Relaxed structures: W2PtPd3

The outermost plane of Pd on both faces of a (110) film of W2PtPd3 was replaced by Ni, Cu or Ag. The film has 24 atoms in its cell. They relaxed, at the in-plane lattice that an earlier step gave it.

A (110) film of W2PtPd3, about 9 Å thick (on the ordered crystal's own axes), relaxed in PBEsol:
24
Lattice="8.1841 0 0 0 4.7854 0 0 0 19.7516" pbc="T T F"
Pd 5.455 3.255 6.447
Pd 1.391 0.859 6.483
Pt 6.83 0.88 6.528
Pd 2.729 3.254 6.481
W 4.123 0.811 6.621
W 8.172 3.196 6.621
W 4.11 4.086 8.643
W 0.016 1.683 8.683
Pd 2.753 1.674 8.754
Pd 5.431 1.69 8.78
Pd 1.396 4.064 8.752
Pt 6.863 4.058 8.751
Pd 1.396 2.387 10.999
Pt 6.863 2.393 11
Pd 2.753 4.777 10.997
Pd 5.431 4.761 10.972
W 4.11 2.365 11.109
W 0.016 4.768 11.068
W 4.123 0.855 13.131
W 8.172 3.255 13.131
Pt 6.83 0.786 13.224
Pd 1.391 0.807 13.269
Pd 2.729 3.197 13.271
Pd 5.455 3.196 13.304

A (110) film of W2PtPd3, about 9 Å thick (on the ordered crystal's own axes), relaxed in r2SCAN:
24
Lattice="8.1841 0 0 0 4.7854 0 0 0 19.7516" pbc="T T F"
Pd 1.394 0.871 6.438
Pd 2.726 3.266 6.439
Pd 5.452 3.269 6.398
Pt 6.829 0.895 6.491
W 4.124 0.819 6.597
W 8.167 3.201 6.602
W 4.114 4.111 8.613
W 0.015 1.708 8.658
Pd 2.751 1.694 8.742
Pd 1.402 4.086 8.743
Pt 6.864 4.079 8.741
Pd 5.431 1.712 8.774
Pd 1.402 2.365 11.009
Pt 6.864 2.372 11.011
Pd 5.431 4.739 10.978
Pd 2.751 4.757 11.009
W 4.114 2.34 11.138
W 0.015 4.743 11.093
W 8.167 3.25 13.149
W 4.124 0.847 13.155
Pd 1.394 0.794 13.313
Pt 6.829 0.771 13.261
Pd 2.726 3.185 13.313
Pd 5.452 3.182 13.354

A (110) film of W2PtPd3, about 9 Å thick (on the ordered crystal's own axes), with Ni for the outermost Pd, relaxed in PBEsol:
24
Lattice="8.1841 0 0 0 4.7854 0 0 0 19.8567" pbc="T T F"
Pt 6.841 0.885 6.586
W 4.076 0.774 6.701
Ni 1.418 0.889 6.698
W 0.038 3.185 6.694
Ni 2.732 3.284 6.698
Ni 5.401 3.273 6.689
W 0.028 1.669 8.729
W 4.114 4.057 8.686
Pd 2.744 1.684 8.799
Pd 5.435 1.677 8.824
Pt 6.859 4.041 8.793
Pd 1.398 4.075 8.792
Pd 5.435 4.774 11.032
Pd 1.398 2.376 11.065
Pt 6.859 2.41 11.063
W 0.028 4.782 11.128
Pd 2.744 4.767 11.058
W 4.114 2.394 11.171
Ni 1.418 0.776 13.158
W 4.076 0.892 13.156
Ni 2.732 3.167 13.158
Ni 5.401 3.178 13.167
W 0.038 3.266 13.162
Pt 6.841 0.78 13.271

A (110) film of W2PtPd3, about 9 Å thick (on the ordered crystal's own axes), with Ni for the outermost Pd, relaxed in r2SCAN:
24
Lattice="8.1841 0 0 0 4.7854 0 0 0 19.8567" pbc="T T F"
Pt 6.844 0.898 6.548
W 4.069 0.778 6.674
Ni 1.426 0.902 6.669
W 0.045 3.187 6.672
Ni 2.725 3.296 6.668
Ni 5.388 3.283 6.661
W 0.027 1.69 8.704
W 4.116 4.077 8.658
Pd 2.744 1.703 8.789
Pd 5.437 1.69 8.817
Pd 1.402 4.095 8.783
Pt 6.86 4.056 8.781
Pd 5.437 4.761 11.04
Pd 1.402 2.356 11.074
Pt 6.86 2.395 11.076
Pd 2.744 4.748 11.067
W 4.116 2.374 11.199
W 0.027 4.761 11.153
Ni 1.426 0.763 13.188
W 4.069 0.887 13.183
Ni 2.725 3.155 13.189
Ni 5.388 3.168 13.196
W 0.045 3.264 13.184
Pt 6.844 0.768 13.308

A (110) film of W2PtPd3, about 9 Å thick (on the ordered crystal's own axes), with Cu for the outermost Pd, relaxed in PBEsol:
24
Lattice="8.1841 0 0 0 4.7854 0 0 0 19.8567" pbc="T T F"
Cu 1.431 0.837 6.578
Pt 6.83 0.852 6.576
Cu 2.695 3.227 6.598
Cu 5.463 3.208 6.574
W 4.126 0.682 6.733
W 8.173 3.128 6.699
W 0.011 1.696 8.748
W 4.114 4.079 8.727
Pd 2.727 1.711 8.778
Pd 5.43 1.704 8.814
Pd 1.406 4.107 8.775
Pt 6.863 4.074 8.811
Pt 6.863 2.377 11.045
Pd 5.43 4.747 11.043
Pd 1.406 2.344 11.082
W 4.114 2.372 11.13
Pd 2.727 4.74 11.078
W 0.011 4.755 11.108
W 4.126 0.984 13.123
W 8.173 3.323 13.157
Cu 1.431 0.829 13.278
Pt 6.83 0.813 13.28
Cu 2.695 3.223 13.259
Cu 5.463 3.243 13.282

A (110) film of W2PtPd3, about 9 Å thick (on the ordered crystal's own axes), with Cu for the outermost Pd, relaxed in r2SCAN:
24
Lattice="8.1841 0 0 0 4.7854 0 0 0 19.8567" pbc="T T F"
Cu 1.441 0.848 6.537
Pt 6.831 0.864 6.54
Cu 5.462 3.218 6.539
Cu 2.69 3.238 6.561
W 4.125 0.69 6.709
W 8.179 3.135 6.68
W 0.006 1.718 8.725
W 4.114 4.101 8.702
Pd 2.724 1.734 8.767
Pd 5.426 1.723 8.806
Pd 1.408 4.131 8.763
Pt 6.863 4.093 8.804
Pd 1.408 2.32 11.094
Pt 6.863 2.358 11.053
W 0.006 4.733 11.132
Pd 2.724 4.717 11.089
Pd 5.426 4.728 11.05
W 4.114 2.35 11.154
W 4.125 0.976 13.147
W 8.179 3.316 13.176
Cu 1.441 0.818 13.32
Pt 6.831 0.802 13.317
Cu 2.69 3.213 13.296
Cu 5.462 3.233 13.318

A (110) film of W2PtPd3, about 9 Å thick (on the ordered crystal's own axes), with Ag for the outermost Pd, relaxed in PBEsol:
24
Lattice="8.1841 0 0 0 4.7854 0 0 0 19.8567" pbc="T T F"
Ag 5.448 3.177 6.242
Ag 1.391 0.78 6.303
Ag 2.705 3.17 6.36
Pt 6.814 0.826 6.585
W 4.153 0.713 6.712
W 8.127 3.123 6.696
W 4.129 4.093 8.732
W 0.024 1.701 8.76
Pd 2.744 1.706 8.794
Pd 5.441 1.715 8.813
Pd 1.421 4.101 8.764
Pt 6.872 4.076 8.82
Pt 6.872 2.374 11.036
Pd 5.441 4.736 11.043
Pd 1.421 2.35 11.093
W 4.129 2.358 11.125
W 0.024 4.75 11.097
Pd 2.744 4.745 11.062
W 4.153 0.953 13.145
W 8.127 3.328 13.16
Pt 6.814 0.84 13.272
Ag 2.705 3.281 13.496
Ag 1.391 0.885 13.554
Ag 5.448 3.274 13.615

A (110) film of W2PtPd3, about 9 Å thick (on the ordered crystal's own axes), with Ag for the outermost Pd, relaxed in r2SCAN:
24
Lattice="8.1841 0 0 0 4.7854 0 0 0 19.8567" pbc="T T F"
Ag 5.447 3.182 6.131
Ag 1.391 0.781 6.214
Ag 2.702 3.172 6.306
Pt 6.809 0.831 6.554
W 4.159 0.714 6.692
W 8.122 3.123 6.687
W 0.024 1.72 8.739
Pd 1.429 4.125 8.741
W 4.133 4.112 8.706
Pd 2.741 1.727 8.783
Pd 5.438 1.737 8.801
Pt 6.873 4.097 8.817
Pt 6.873 2.354 11.04
Pd 1.429 2.326 11.115
W 0.024 4.731 11.117
Pd 2.741 4.724 11.074
Pd 5.438 4.714 11.055
W 4.133 2.339 11.15
W 4.159 0.951 13.165
W 8.122 3.328 13.17
Pt 6.809 0.834 13.303
Ag 1.391 0.884 13.643
Ag 2.702 3.279 13.551
Ag 5.447 3.269 13.726
